Relaxed structures: Zr3W3Al2C4

One point defect at a time was put into Zr3W3Al2C4: Al-on-C antisite (site 1 of 2); Al vacancy; C-on-Al antisite. The perfect cell has 48 atoms. Its lattice was held, and the atoms relaxed.

Zr3W3Al2C4 (P-3m1), relaxed in r2SCAN+rVV10:
{"group": "P-3m1", "cell": {"a": 3.132, "c": 19.29}, "sites": [["Al", "2c", 0, 0, 0.2441], ["C", "2d", "1/3", "2/3", 0.564], ["C", "2d", "1/3", "2/3", 0.9257], ["W", "1b", 0, 0, 0.5], ["W", "2d", "1/3", "2/3", 0.1345], ["Zr", "1a", 0, 0, 0], ["Zr", "2d", "1/3", "2/3", 0.3675]]}

A neutral Al-on-C antisite (site 1 of 2) in Zr3W3Al2C4 (P-3m1), 48-atom cell, relaxed in r2SCAN:
{"group": "P3m1", "cell": {"a": 6.277, "c": 19.32}, "sites": [["Al", "1a", 0, 0, 0.4304], ["Al", "1b", "1/3", "2/3", 0.2373], ["Al", "1b", "1/3", "2/3", 0.7581], ["Al", "3d", 0.328, 0.164, 0.7576], ["Al", "3d", 0.349, 0.1745, 0.2417], ["C", "1a", 0, 0, 0.0728], ["C", "1c", "2/3", "1/3", 0.5715], ["C", "1c", "2/3", "1/3", 0.9248], ["C", "3d", 0.0013, 0.5006, 0.0726], ["C", "3d", 0.0014, 0.5007, 0.4383], ["C", "3d", 0.1669, 0.3337, 0.925], ["C", "3d", 0.1684, 0.3367, 0.5669], ["W", "1a", 0, 0, 0.8659], ["W", "1b", "1/3", "2/3", 0.5005], ["W", "1c", "2/3", "1/3", 0.1307], ["W", "3d", 0.0003, 0.5001, 0.8652], ["W", "3d", 0.1662, 0.3323, 0.1326], ["W", "3d", 0.3532, 0.1766, 0.5084], ["Zr", "1a", 0, 0, 0.6335], ["Zr", "1b", "1/3", "2/3", 0.9989], ["Zr", "1c", "2/3", "1/3", 0.3717], ["Zr", "3d", 0.0041, 0.5021, 0.6372], ["Zr", "3d", 0.1809, 0.3619, 0.3573], ["Zr", "3d", 0.3333, 0.1666, 0.9988]]}

A neutral Al-on-C antisite (site 1 of 2) in Zr3W3Al2C4 (P-3m1), 48-atom cell, relaxed in PBEsol:
{"group": "P3m1", "cell": {"a": 6.24, "c": 19.231}, "sites": [["Al", "1a", 0, 0, 0.4305], ["Al", "1b", "1/3", "2/3", 0.2374], ["Al", "1b", "1/3", "2/3", 0.7578], ["Al", "3d", 0.3284, 0.1642, 0.7572], ["Al", "3d", 0.346, 0.173, 0.242], ["C", "1a", 0, 0, 0.0726], ["C", "1c", "2/3", "1/3", 0.5725], ["C", "1c", "2/3", "1/3", 0.9249], ["C", "3d", 0.0011, 0.5005, 0.0724], ["C", "3d", 0.0012, 0.5006, 0.4379], ["C", "3d", 0.1668, 0.3337, 0.9251], ["C", "3d", 0.1683, 0.3366, 0.5668], ["W", "1a", 0, 0, 0.8662], ["W", "1b", "1/3", "2/3", 0.5008], ["W", "1c", "2/3", "1/3", 0.1306], ["W", "3d", 0.0003, 0.5002, 0.8656], ["W", "3d", 0.1662, 0.3324, 0.132], ["W", "3d", 0.3549, 0.1775, 0.5085], ["Zr", "1a", 0, 0, 0.6331], ["Zr", "1b", "1/3", "2/3", 0.9989], ["Zr", "1c", "2/3", "1/3", 0.3716], ["Zr", "3d", 0.0045, 0.5023, 0.637], ["Zr", "3d", 0.1815, 0.3631, 0.3577], ["Zr", "3d", 0.3333, 0.1667, 0.9988]]}

A neutral Al-on-C antisite (site 1 of 2) in Zr3W3Al2C4 (P-3m1), 48-atom cell, relaxed in r2SCAN+rVV10:
{"group": "P3m1", "cell": {"a": 6.265, "c": 19.29}, "sites": [["Al", "1a", 0, 0, 0.4302], ["Al", "1b", "1/3", "2/3", 0.2374], ["Al", "1b", "1/3", "2/3", 0.758], ["Al", "3d", 0.3282, 0.1641, 0.7575], ["Al", "3d", 0.3488, 0.1744, 0.2418], ["C", "1a", 0, 0, 0.0728], ["C", "1c", "2/3", "1/3", 0.5715], ["C", "1c", "2/3", "1/3", 0.9248], ["C", "3d", 0.0013, 0.5007, 0.0725], ["C", "3d", 0.0015, 0.5007, 0.4382], ["C", "3d", 0.1669, 0.3337, 0.925], ["C", "3d", 0.1684, 0.3367, 0.5669], ["W", "1a", 0, 0, 0.8657], ["W", "1b", "1/3", "2/3", 0.5005], ["W", "1c", "2/3", "1/3", 0.1308], ["W", "3d", 0.0003, 0.5001, 0.8651], ["W", "3d", 0.1662, 0.3323, 0.1327], ["W", "3d", 0.3528, 0.1764, 0.5083], ["Zr", "1a", 0, 0, 0.6337], ["Zr", "1b", "1/3", "2/3", 0.9989], ["Zr", "1c", "2/3", "1/3", 0.3715], ["Zr", "3d", 0.0041, 0.502, 0.6373], ["Zr", "3d", 0.1809, 0.3618, 0.3572], ["Zr", "3d", 0.3333, 0.1666, 0.9988]]}

A neutral Al vacancy in Zr3W3Al2C4 (P-3m1), 48-atom cell, relaxed in r2SCAN:
{"group": "P3m1", "cell": {"a": 6.277, "c": 19.32}, "sites": [["Al", "1a", 0, 0, 0.756], ["Al", "3d", 0.5001, 0.0002, 0.7558], ["Al", "3d", 0.504, 0.0081, 0.2442], ["C", "1b", "1/3", "2/3", 0.5637], ["C", "1b", "1/3", "2/3", 0.9262], ["C", "1c", "2/3", "1/3", 0.0767], ["C", "1c", "2/3", "1/3", 0.4341], ["C", "3d", 0.1667, 0.3334, 0.4345], ["C", "3d", 0.1673, 0.3346, 0.0761], ["C", "3d", 0.3334, 0.1667, 0.5628], ["C", "3d", 0.3335, 0.1667, 0.9262], ["W", "1a", 0, 0, 0.4988], ["W", "1b", "1/3", "2/3", 0.1363], ["W", "1c", "2/3", "1/3", 0.8661], ["W", "3d", 0.0044, 0.5022, 0.4986], ["W", "3d", 0.1668, 0.3336, 0.8662], ["W", "3d", 0.3324, 0.1662, 0.135], ["Zr", "1a", 0, 0, 0.0008], ["Zr", "1b", "1/3", "2/3", 0.3671], ["Zr", "1c", "2/3", "1/3", 0.6306], ["Zr", "3d", 0.1664, 0.3328, 0.6314], ["Zr", "3d", 0.334, 0.167, 0.3675], ["Zr", "3d", 0.5001, 0.0002, 0.0014]]}

A neutral Al vacancy in Zr3W3Al2C4 (P-3m1), 48-atom cell, relaxed in PBEsol:
{"group": "P3m1", "cell": {"a": 6.24, "c": 19.231}, "sites": [["Al", "1b", "1/3", "2/3", 0.7557], ["Al", "3d", 0.3287, 0.1643, 0.2446], ["Al", "3d", 0.3336, 0.1668, 0.7555], ["C", "1a", 0, 0, 0.0768], ["C", "1a", 0, 0, 0.4339], ["C", "1c", "2/3", "1/3", 0.5636], ["C", "1c", "2/3", "1/3", 0.9265], ["C", "3d", 0.0004, 0.5002, 0.4343], ["C", "3d", 0.1665, 0.3331, 0.9264], ["C", "3d", 0.1666, 0.3332, 0.5629], ["C", "3d", 0.5004, 0.0008, 0.076], ["W", "1a", 0, 0, 0.8666], ["W", "1b", "1/3", "2/3", 0.4987], ["W", "1c", "2/3", "1/3", 0.1354], ["W", "3d", 0.1669, 0.3338, 0.1347], ["W", "3d", 0.3364, 0.1682, 0.4986], ["W", "3d", 0.5001, 0.0003, 0.8668], ["Zr", "1a", 0, 0, 0.6305], ["Zr", "1b", "1/3", "2/3", 0.0009], ["Zr", "1c", "2/3", "1/3", 0.3679], ["Zr", "3d", 0.0004, 0.5002, 0.631], ["Zr", "3d", 0.1662, 0.3324, 0.3675], ["Zr", "3d", 0.3331, 0.1665, 0.0013]]}

A neutral Al vacancy in Zr3W3Al2C4 (P-3m1), 48-atom cell, relaxed in r2SCAN+rVV10:
{"group": "P3m1", "cell": {"a": 6.265, "c": 19.29}, "sites": [["Al", "1a", 0, 0, 0.7559], ["Al", "3d", 0.5001, 0.0001, 0.7557], ["Al", "3d", 0.5038, 0.0077, 0.2443], ["C", "1b", "1/3", "2/3", 0.5637], ["C", "1b", "1/3", "2/3", 0.9263], ["C", "1c", "2/3", "1/3", 0.0768], ["C", "1c", "2/3", "1/3", 0.434], ["C", "3d", 0.1667, 0.3333, 0.4344], ["C", "3d", 0.1673, 0.3346, 0.0761], ["C", "3d", 0.3334, 0.1667, 0.5628], ["C", "3d", 0.3336, 0.1668, 0.9263], ["W", "1a", 0, 0, 0.4988], ["W", "1b", "1/3", "2/3", 0.1364], ["W", "1c", "2/3", "1/3", 0.866], ["W", "3d", 0.0041, 0.502, 0.4986], ["W", "3d", 0.1668, 0.3336, 0.8662], ["W", "3d", 0.332, 0.166, 0.1353], ["Zr", "1a", 0, 0, 0.0008], ["Zr", "1b", "1/3", "2/3", 0.3669], ["Zr", "1c", "2/3", "1/3", 0.6308], ["Zr", "3d", 0.1664, 0.3328, 0.6315], ["Zr", "3d", 0.3338, 0.1669, 0.3671], ["Zr", "3d", 0.5001, 0.0003, 0.0015]]}

A neutral C-on-Al antisite in Zr3W3Al2C4 (P-3m1), 48-atom cell, relaxed in r2SCAN:
{"group": "P3m1", "cell": {"a": 6.277, "c": 19.32}, "sites": [["Al", "1a", 0, 0, 0.757], ["Al", "3d", 0.0031, 0.5016, 0.2453], ["Al", "3d", 0.5, 0.0001, 0.7569], ["C", "1a", 0, 0, 0.1993], ["C", "1b", "1/3", "2/3", 0.5644], ["C", "1b", "1/3", "2/3", 0.9274], ["C", "1c", "2/3", "1/3", 0.0777], ["C", "1c", "2/3", "1/3", 0.4349], ["C", "3d", 0.1668, 0.3335, 0.4354], ["C", "3d", 0.1677, 0.3353, 0.076], ["C", "3d", 0.3336, 0.1668, 0.5636], ["C", "3d", 0.3347, 0.1673, 0.9272], ["W", "1a", 0, 0, 0.5001], ["W", "1b", "1/3", "2/3", 0.1359], ["W", "1c", "2/3", "1/3", 0.8672], ["W", "3d", 0.0048, 0.5024, 0.4993], ["W", "3d", 0.1672, 0.3343, 0.8674], ["W", "3d", 0.3108, 0.1554, 0.1381], ["Zr", "1a", 0, 0, 0.0005], ["Zr", "1b", "1/3", "2/3", 0.3665], ["Zr", "1c", "2/3", "1/3", 0.6314], ["Zr", "3d", 0.1666, 0.3332, 0.6323], ["Zr", "3d", 0.3329, 0.1664, 0.3682], ["Zr", "3d", 0.5004, 0.0009, 0.0028]]}

A neutral C-on-Al antisite in Zr3W3Al2C4 (P-3m1), 48-atom cell, relaxed in PBEsol:
{"group": "P3m1", "cell": {"a": 6.24, "c": 19.231}, "sites": [["Al", "1a", 0, 0, 0.7566], ["Al", "3d", 0.0003, 0.5002, 0.7565], ["Al", "3d", 0.0083, 0.5042, 0.2454], ["C", "1a", 0, 0, 0.2048], ["C", "1b", "1/3", "2/3", 0.5636], ["C", "1b", "1/3", "2/3", 0.928], ["C", "1c", "2/3", "1/3", 0.0791], ["C", "1c", "2/3", "1/3", 0.4339], ["C", "3d", 0.1662, 0.3325, 0.4347], ["C", "3d", 0.1669, 0.3339, 0.0763], ["C", "3d", 0.3337, 0.1669, 0.5632], ["C", "3d", 0.335, 0.1675, 0.9277], ["W", "1a", 0, 0, 0.4993], ["W", "1b", "1/3", "2/3", 0.135], ["W", "1c", "2/3", "1/3", 0.8678], ["W", "3d", 0.0026, 0.5013, 0.4988], ["W", "3d", 0.1671, 0.3342, 0.8681], ["W", "3d", 0.3113, 0.1557, 0.1384], ["Zr", "1a", 0, 0, 0.0009], ["Zr", "1b", "1/3", "2/3", 0.3674], ["Zr", "1c", "2/3", "1/3", 0.631], ["Zr", "3d", 0.1666, 0.3333, 0.6315], ["Zr", "3d", 0.3325, 0.1663, 0.3672], ["Zr", "3d", 0.5005, 0.001, 0.003]]}

A neutral C-on-Al antisite in Zr3W3Al2C4 (P-3m1), 48-atom cell, relaxed in r2SCAN+rVV10:
{"group": "P3m1", "cell": {"a": 6.265, "c": 19.29}, "sites": [["Al", "1a", 0, 0, 0.7569], ["Al", "3d", 0.0037, 0.5019, 0.2453], ["Al", "3d", 0.5001, 0.0002, 0.7568], ["C", "1a", 0, 0, 0.201], ["C", "1b", "1/3", "2/3", 0.5641], ["C", "1b", "1/3", "2/3", 0.9277], ["C", "1c", "2/3", "1/3", 0.078], ["C", "1c", "2/3", "1/3", 0.4345], ["C", "3d", 0.1667, 0.3334, 0.4351], ["C", "3d", 0.1675, 0.3349, 0.0762], ["C", "3d", 0.3336, 0.1668, 0.5634], ["C", "3d", 0.3347, 0.1674, 0.9274], ["W", "1a", 0, 0, 0.4998], ["W", "1b", "1/3", "2/3", 0.1361], ["W", "1c", "2/3", "1/3", 0.8672], ["W", "3d", 0.0043, 0.5021, 0.4991], ["W", "3d", 0.1671, 0.3343, 0.8674], ["W", "3d", 0.3111, 0.1556, 0.1385], ["Zr", "1a", 0, 0, 0.0007], ["Zr", "1b", "1/3", "2/3", 0.3663], ["Zr", "1c", "2/3", "1/3", 0.6314], ["Zr", "3d", 0.1666, 0.3332, 0.6322], ["Zr", "3d", 0.3326, 0.1663, 0.3675], ["Zr", "3d", 0.5005, 0.0009, 0.003]]}
